ZrTa (P4/nmm)

This crystal was modelled from ZrMo (P4/nmm) by replacing Mo by Ta.

How was it computed?
The geometry is from r2SCAN (500 eV cutoff) under symmetry constraints. Values from the hybrid HSE06 follow a separate relaxation.

Computing times, on virtual CPUs of a shared AMD EPYC server
Method | k-points | One run
r2SCAN | 11×11×5 | 31 s on 1 CPU
r2SCAN+D3(BJ)-ATM | 11×11×5 | 21 s on 1 CPU
HSE03 | 9×9×4 | 53 s on 2 CPUs
HSE06 | 9×9×4 | 54 s on 2 CPUs
One run is the wall time to compute the 4-atom cell from scratch, at fixed geometry with those k-points, plus any analysis of its bands, orbitals and charges, which differs between methods.

The plasma energy is the unscreened one, from the bands' slopes on the Fermi surface, which was sampled on a fine grid of its own, and not on the k-mesh. It is not the plasmon's energy, which is shifted by transitions between bands. Among metals that have been measured, Drude fits to optical data mostly come within 10% of such values for simple and noble metals. They are up to about 40% lower for transition metals and their compounds, and lower still for strongly correlated ones. The mean over directions is a root mean square. Spin-orbit coupling can matter with Ta: in tests on metals with 5d elements, it lowered the plasma energy by 5% typically and 17% at most. The resistivity is only the part that phonons cause in a perfect, ordered crystal, by the Boltzmann equation with harmonic phonons and no thermal expansion. In tests, half of 74 compounds measured 1.1 to 2 times r2SCAN's value, or 1.2 to 2.1 times PBEsol's, in part from their defects. A quarter measured more, carbides often several times as much, and a few about a third less than was computed. Spin-orbit coupling is left out, and can matter with Ta: in tests with Ta, W, Re, Ir and Pt, leaving it out put the resistivity 4 to 36% low. With a mean free path under about 3 nm a real metal's resistivity begins to saturate. That is left out, and may be why PBEsol puts titanium's and vanadium's about 25% high. Vanadium's is 60% high in r2SCAN, which makes its coupling too strong. The mean over directions is the inverse of the mean conductivity, and is near a polycrystal's value. HSE06 tends to make a metal's bands too wide and its moments too large, so a GGA is often nearer to measurement.

What does the calculation predict?
Formation energy (eV/atom): r2SCAN gives 0.091, HSE06 gives 0.109
Volume per atom (Å³): r2SCAN gives 20.57, HSE06 gives 20.65
Resistivity from phonons at 300 K (mean over directions), in μΩ cm: r2SCAN gives 40.9
Drude plasma energy (mean over directions), in eV: r2SCAN gives 5.58

It has no band gap in r2SCAN, and the states at the Fermi level are mainly Zr d and Ta d. It has none in HSE03 or HSE06 either.

What is known of its stability?
At 0 K, r2SCAN finds no imaginary vibration in a supercell of 128 atoms. In r2SCAN it is unstable against its elements.

Where are the atoms?
The crystal is tetragonal (P4/nmm). Its primitive cell in POSCAR format:
ZrTa
1.0
3.375 0 0
0 3.375 0
0 0 7.2231
Zr Ta
2 2
Direct
0.5 0 0.1456
0 0.5 0.8544
0.5 0 0.5995
0 0.5 0.4005